Computed properties of Ba2Mg6Sn3 (P-62m)

The starting structure is a calculated one from the Alexandria database (agm005617749).

Method
Structure relaxed by r2SCAN in our DFT code. Also run on that structure: the hybrid HSE06 (our DFT code). Relaxed separately: PBEsol (our DFT code).

Computing times, on virtual CPUs of a shared AMD EPYC server
Method | k-points | One run
r2SCAN (our DFT code) | 4×4×6 | 78 s on 1 CPU
r2SCAN (VASP) | 4×4×6 | not given
PBEsol (our DFT code) | 4×4×6 | 41 s on 1 CPU
MVS (VASP) | 4×4×6 | not given
HISS (our DFT code) | 4×4×6 | 65 s on 6 CPUs
HSE06 (our DFT code) | 4×4×6 | 54 s on 6 CPUs
One run is the wall time to compute the 11-atom cell from scratch, at fixed geometry with those k-points, plus any analysis of its bands, orbitals and charges, which differs between methods.

HSE06 tends to make a metal's bands too wide and its moments too large, so a GGA is often nearer to measurement. The density of states is a broadened average over interpolated bands, and can be 20% or more from the value at the Fermi level itself.

Structure
The crystal is hexagonal (P-62m). Its primitive cell in JSON:
{"lattice_angstrom": [[4.4206, 7.6567, 0.0], [4.4206, -7.6567, 0.0], [0.0, 0.0, -4.8415]], "species": ["Mg", "Mg", "Mg", "Mg", "Mg", "Mg", "Sn", "Sn", "Sn", "Ba", "Ba"], "fractional": [[0.1949, 0.1949, 0.0], [0.8051, 0.0, 0.0], [0.0, 0.8051, 0.0], [0.7103, 0.7103, 0.5], [0.2897, 0.0, 0.5], [0.0, 0.2897, 0.5], [0.3706, 0.3706, 0.5], [0.6294, 0.0, 0.5], [0.0, 0.6294, 0.5], [0.3333, 0.6667, 0.0], [0.6667, 0.3333, 0.0]]}

Properties
Property | Method and value
Formation energy (eV/atom) | r2SCAN gives −0.426, PBEsol gives −0.389
Volume per atom (Å³) | r2SCAN gives 29.80, PBEsol gives 28.86
Bulk modulus (GPa) | PBEsol gives 36
Density of states within 0.4 eV of E_F (states/eV per atom) | r2SCAN gives 0.34, HSE06 gives 0.30, PBEsol gives 0.39
Shear modulus (GPa) | PBEsol gives 26
Debye temperature from elasticity (K) | PBEsol gives 270

It has no band gap in r2SCAN. It has none in HISS or HSE06 either.

Stability
At 0 K, PBEsol finds no imaginary vibration at the zone centre.